Relaxed structures: Hg2Zn3Se2STe2

The S and Se atoms of Hg2Zn3Se2STe2 were arranged in different patterns on the sites that they share. All patterns used one cell of 20 atoms with 6 of these sites, and the atoms and the lattice relaxed.

Hg2Zn3Se2STe2 (P1), Cm order with 46% unlike pairs, relaxed in PBEsol (VASP):
20
Lattice="-6.9811 2.0933 0.0283 -0.001 8.3697 -0.0001 -1.8671 -2.0921 -8.9652" pbc="T T T"
Zn -8.776 4.183 -8.831
Zn -8.777 8.368 -8.831
Se -6.382 0.001 -8.37
Se -6.383 4.186 -8.37
Hg -5.585 2.093 -6.947
Hg -5.586 6.278 -6.947
Se -2.936 2.092 -6.696
Se -2.937 6.277 -6.696
Zn -2.326 -0.001 -5.493
Zn -2.327 4.184 -5.493
S -7.079 2.096 -4.816
S -7.08 6.281 -4.816
Zn -6.551 4.189 -3.761
Zn -6.551 8.373 -3.761
Te -3.954 4.186 -3.431
Te -3.955 8.371 -3.431
Hg -3.275 2.094 -1.729
Hg -3.276 6.278 -1.729
Te -0.525 2.09 -1.329
Te -0.526 6.275 -1.329

Hg2Zn3Se2STe2 (P1), Cm order with 54% unlike pairs, relaxed in PBEsol (VASP):
20
Lattice="-6.9854 2.0954 0.0103 -0.0015 8.3765 -0.0003 -1.8912 -2.0934 -8.9527" pbc="T T T"
Zn -8.818 4.19 -8.719
Zn -8.819 8.379 -8.719
Se -6.387 0.001 -8.394
Se -6.388 4.189 -8.394
Hg -5.501 2.094 -7.028
Hg -5.502 6.282 -7.028
S -2.962 2.096 -6.695
S -2.963 6.284 -6.695
Zn -2.471 0 -5.606
Zn -2.471 4.189 -5.606
Se -7.121 2.099 -4.867
Se -7.122 6.287 -4.868
Zn -6.56 4.193 -3.67
Zn -6.561 8.381 -3.67
Te -3.963 8.376 -3.45
Te -3.962 4.187 -3.45
Hg -3.246 2.092 -1.771
Hg -3.247 6.28 -1.771
Te -0.523 2.095 -1.226
Te -0.524 6.283 -1.226

Hg2Zn3Se2STe2 (P1), P1 order with 54% unlike pairs, relaxed in PBEsol (VASP):
20
Lattice="-6.9766 2.0984 0.0233 -0.0009 8.3907 -0.0028 -1.8715 -2.0945 -8.9612" pbc="T T T"
Zn -8.657 4.214 -8.81
Zn -8.773 8.381 -8.83
Se -6.376 -0.002 -8.401
S -6.38 4.199 -8.373
Hg -5.619 2.133 -7.04
Hg -5.596 6.254 -7.034
Se -2.964 2.098 -6.727
Se -2.962 6.305 -6.712
Zn -2.369 0.011 -5.489
Zn -2.421 4.198 -5.527
S -7.089 2.111 -4.863
Se -7.072 6.294 -4.816
Zn -6.537 4.106 -3.716
Zn -6.531 8.494 -3.727
Te -3.952 4.199 -3.402
Te -3.938 8.382 -3.385
Hg -3.212 2.107 -1.742
Hg -3.315 6.272 -1.657
Te -0.483 2.107 -1.284
Te -0.542 6.284 -1.303
